Relaxed structures: La2Cd2PSbO2

One point defect at a time was put into La2Cd2PSbO2: Cd-on-Sb antisite; La vacancy (site 1 of 2). The perfect cell has 32 atoms. Its lattice was held, and the atoms relaxed.

La2Cd2PSbO2 (P4mm), relaxed in r2SCAN (our DFT code):
{"group": "P4mm", "cell": {"a": 4.263, "c": 9.47}, "sites": [["Cd", "2c", 0, 0.5, 0.3506], ["La", "1a", 0, 0, 0.9978], ["La", "1b", 0.5, 0.5, 0.7576], ["O", "2c", 0, 0.5, 0.8769], ["P", "1b", 0.5, 0.5, 0.1753], ["Sb", "1a", 0, 0, 0.5573]]}

La2Cd2PSbO2 (P4mm), relaxed in PBEsol (our DFT code):
{"group": "P4mm", "cell": {"a": 4.219, "c": 9.262}, "sites": [["Cd", "2c", 0, 0.5, 0.3498], ["La", "1a", 0, 0, 0.7564], ["La", "1b", 0.5, 0.5, 0.001], ["O", "2c", 0, 0.5, 0.8772], ["P", "1a", 0, 0, 0.1707], ["Sb", "1b", 0.5, 0.5, 0.5608]]}

La2Cd2PSbO2 (P4mm), relaxed in N12 (VASP):
{"group": "P4mm", "cell": {"a": 4.218, "c": 9.235}, "sites": [["Cd", "2c", 0, 0.5, 0.348], ["La", "1a", 0, 0, 0.7574], ["La", "1b", 0.5, 0.5, 0.0017], ["O", "2c", 0, 0.5, 0.8778], ["P", "1a", 0, 0, 0.1716], ["Sb", "1b", 0.5, 0.5, 0.5607]]}

A neutral Cd-on-Sb antisite in La2Cd2PSbO2 (P4mm), 32-atom cell, relaxed in r2SCAN (our DFT code):
{"group": "I4mm", "cell": {"a": 8.527, "c": 18.941}, "sites": [["Cd", "2a", 0, 0, 0.2124], ["Cd", "8d", 0, 0.2407, 0.3276], ["Cd", "8d", 0, 0.2496, 0.8262], ["La", "2a", 0, 0, 0.0047], ["La", "2a", 0, 0, 0.4979], ["La", "4b", 0, 0.5, 0.499], ["La", "8c", 0.2482, 0.2482, 0.6184], ["O", "8d", 0, 0.2484, 0.5597], ["O", "8d", 0, 0.2546, 0.0612], ["P", "8c", 0.2469, 0.2469, 0.9144], ["Sb", "2a", 0, 0, 0.7219], ["Sb", "4b", 0, 0.5, 0.2245]]}

A neutral Cd-on-Sb antisite in La2Cd2PSbO2 (P4mm), 32-atom cell, relaxed in PBEsol (our DFT code):
{"group": "I4mm", "cell": {"a": 8.438, "c": 18.525}, "sites": [["Cd", "2a", 0, 0, 0.211], ["Cd", "8d", 0, 0.2418, 0.327], ["Cd", "8d", 0, 0.2498, 0.8267], ["La", "2a", 0, 0, 0.0041], ["La", "2a", 0, 0, 0.4961], ["La", "4b", 0, 0.5, 0.4977], ["La", "8c", 0.248, 0.248, 0.6195], ["O", "8d", 0, 0.2485, 0.5596], ["O", "8d", 0, 0.2545, 0.0615], ["P", "8c", 0.2476, 0.2476, 0.9163], ["Sb", "2a", 0, 0, 0.7204], ["Sb", "4b", 0, 0.5, 0.2223]]}

A neutral Cd-on-Sb antisite in La2Cd2PSbO2 (P4mm), 32-atom cell, relaxed in N12 (VASP):
{"group": "I4mm", "cell": {"a": 8.436, "c": 18.471}, "sites": [["Cd", "2a", 0, 0, 0.2109], ["Cd", "8d", 0, 0.244, 0.329], ["Cd", "8d", 0, 0.2498, 0.8275], ["La", "2a", 0, 0, 0.0033], ["La", "2a", 0, 0, 0.495], ["La", "4b", 0, 0.5, 0.4971], ["La", "8c", 0.2478, 0.2478, 0.6185], ["O", "8d", 0, 0.2485, 0.5591], ["O", "8d", 0, 0.2544, 0.061], ["P", "8c", 0.2474, 0.2474, 0.9162], ["Sb", "2a", 0, 0, 0.7207], ["Sb", "4b", 0, 0.5, 0.2222]]}

A neutral La vacancy (site 1 of 2) in La2Cd2PSbO2 (P4mm), 32-atom cell, relaxed in r2SCAN (our DFT code):
{"group": "I4mm", "cell": {"a": 8.527, "c": 18.941}, "sites": [["Cd", "8d", 0, 0.248, 0.8335], ["Cd", "8d", 0, 0.2481, 0.3273], ["La", "2a", 0, 0, 0.4976], ["La", "4b", 0, 0.5, 0.4989], ["La", "8c", 0.2454, 0.2454, 0.1095], ["O", "8d", 0, 0.2438, 0.5565], ["O", "8d", 0, 0.2814, 0.0668], ["P", "8c", 0.2462, 0.2462, 0.412], ["Sb", "2a", 0, 0, 0.2206], ["Sb", "2a", 0, 0, 0.7257], ["Sb", "4b", 0, 0.5, 0.2251]]}

A neutral La vacancy (site 1 of 2) in La2Cd2PSbO2 (P4mm), 32-atom cell, relaxed in PBEsol (our DFT code):
{"group": "I4mm", "cell": {"a": 8.438, "c": 18.525}, "sites": [["Cd", "8d", 0, 0.2481, 0.8332], ["Cd", "8d", 0, 0.2483, 0.3277], ["La", "2a", 0, 0, 0.4958], ["La", "4b", 0, 0.5, 0.4973], ["La", "8c", 0.246, 0.246, 0.1106], ["O", "8d", 0, 0.2439, 0.5564], ["O", "8d", 0, 0.2808, 0.0668], ["P", "8c", 0.247, 0.247, 0.4144], ["Sb", "2a", 0, 0, 0.2189], ["Sb", "2a", 0, 0, 0.7234], ["Sb", "4b", 0, 0.5, 0.2228]]}

A neutral La vacancy (site 1 of 2) in La2Cd2PSbO2 (P4mm), 32-atom cell, relaxed in N12 (VASP):
{"group": "I4mm", "cell": {"a": 8.436, "c": 18.471}, "sites": [["Cd", "8d", 0, 0.2482, 0.834], ["Cd", "8d", 0, 0.2487, 0.3293], ["La", "2a", 0, 0, 0.495], ["La", "4b", 0, 0.5, 0.4968], ["La", "8c", 0.2459, 0.2459, 0.1093], ["O", "8d", 0, 0.2435, 0.5557], ["O", "8d", 0, 0.2827, 0.0669], ["P", "8c", 0.2474, 0.2474, 0.4141], ["Sb", "2a", 0, 0, 0.2196], ["Sb", "2a", 0, 0, 0.7233], ["Sb", "4b", 0, 0.5, 0.2229]]}
